Relaxed structures: PtNiCu2

In PtNiCu2, every Ni atom was replaced by Co, Rh or Ir. Each began in the structure of PtNiCu2, and the atoms and the lattice relaxed within its symmetry.

PtNiCu2 (R3m), spin-polarized, relaxed in optB88-vdW (VASP):
{"group": "R3m", "cell": {"a": 2.666, "c": 25.101}, "sites": [["Cu", "3a", 0, 0, 0.001], ["Cu", "3a", 0, 0, 0.254], ["Ni", "3a", 0, 0, 0.7459], ["Pt", "3a", 0, 0, 0.4991]]}

PtCoCu2 (R3m), spin-polarized, relaxed in PBEsol (Quantum ESPRESSO):
{"group": "R3m", "cell": {"a": 2.616, "c": 24.904}, "sites": [["Co", "3a", 0, 0, 0.2533], ["Cu", "3a", 0, 0, 0.7461], ["Cu", "3a", 0, 0, 0.9995], ["Pt", "3a", 0, 0, 0.5012]]}

PtCoCu2 (R3m), spin-polarized, relaxed in optB88-vdW (VASP):
{"group": "R3m", "cell": {"a": 2.662, "c": 25.274}, "sites": [["Co", "3a", 0, 0, 0.2533], ["Cu", "3a", 0, 0, 0.746], ["Cu", "3a", 0, 0, 0.9993], ["Pt", "3a", 0, 0, 0.5014]]}

PtRhCu2 (R3m), relaxed in optB88-vdW (VASP):
{"group": "R3m", "cell": {"a": 2.702, "c": 25.89}, "sites": [["Cu", "3a", 0, 0, 0.254], ["Cu", "3a", 0, 0, 0.9974], ["Pt", "3a", 0, 0, 0.5029], ["Rh", "3a", 0, 0, 0.7457]]}

PtIrCu2 (R3m), relaxed in optB88-vdW (VASP):
{"group": "R3m", "cell": {"a": 2.713, "c": 25.973}, "sites": [["Cu", "3a", 0, 0, 0.2539], ["Cu", "3a", 0, 0, 0.997], ["Ir", "3a", 0, 0, 0.7457], ["Pt", "3a", 0, 0, 0.5034]]}

PtRhCu2 (R3m), held on the lattice of PtNiCu2, relaxed in PBEsol (Quantum ESPRESSO):
{"group": "R3m", "cell": {"a": 2.619, "c": 24.743}, "sites": [["Cu", "3a", 0, 0, 0.2543], ["Cu", "3a", 0, 0, 0.9969], ["Pt", "3a", 0, 0, 0.5032], ["Rh", "3a", 0, 0, 0.7455]]}

PtRhCu2 (R3m), held on the lattice of PtNiCu2, relaxed in optB88-vdW (VASP):
{"group": "R3m", "cell": {"a": 2.666, "c": 25.101}, "sites": [["Cu", "3a", 0, 0, 0.2545], ["Cu", "3a", 0, 0, 0.9969], ["Pt", "3a", 0, 0, 0.5033], ["Rh", "3a", 0, 0, 0.7454]]}
